Relaxed structures: Rh3Pb2Se2

In Rh3Pb2Se2, one Se atom in 8 was replaced by S or Te. All runs used one cell of 28 atoms, in which the atoms and the lattice relaxed.

S substituting for Se in Rh3Pb2Se2 (R-3m), 1 in 8, relaxed in PBEsol (VASP):
{"group": "R3m", "cell": {"a": 11.434, "c": 14.333}, "sites": [["Pb", "3a", 0, 0, 0.0078], ["Pb", "3a", 0, 0, 0.5002], ["Pb", "9b", 0.167, 0.334, 0.8329], ["Pb", "9b", 0.1671, 0.3341, 0.3326], ["Rh", "9b", 0.0832, 0.1664, 0.6679], ["Rh", "9b", 0.1646, 0.0823, 0.3288], ["Rh", "18c", 0.0004, 0.2508, 0], ["S", "3a", 0, 0, 0.2172], ["Se", "3a", 0, 0, 0.7913], ["Se", "9b", 0.0003, 0.5002, 0.2109], ["Se", "9b", 0.1686, 0.3373, 0.1216]]}

Te substituting for Se in Rh3Pb2Se2 (R-3m), 1 in 8, relaxed in PBEsol (VASP):
{"group": "R3m", "cell": {"a": 11.454, "c": 14.535}, "sites": [["Pb", "3a", 0, 0, 0.5], ["Pb", "3a", 0, 0, 0.9916], ["Pb", "9b", 0.0008, 0.5004, 0.001], ["Pb", "9b", 0.003, 0.5015, 0.5002], ["Rh", "9b", 0.0835, 0.1669, 0.6655], ["Rh", "9b", 0.1688, 0.0844, 0.3382], ["Rh", "18c", 0.0835, 0.4168, 0.6663], ["Se", "3a", 0, 0, 0.7861], ["Se", "9b", 0.0051, 0.5026, 0.7898], ["Se", "9b", 0.1667, 0.3335, 0.5449], ["Te", "3a", 0, 0, 0.2052]]}
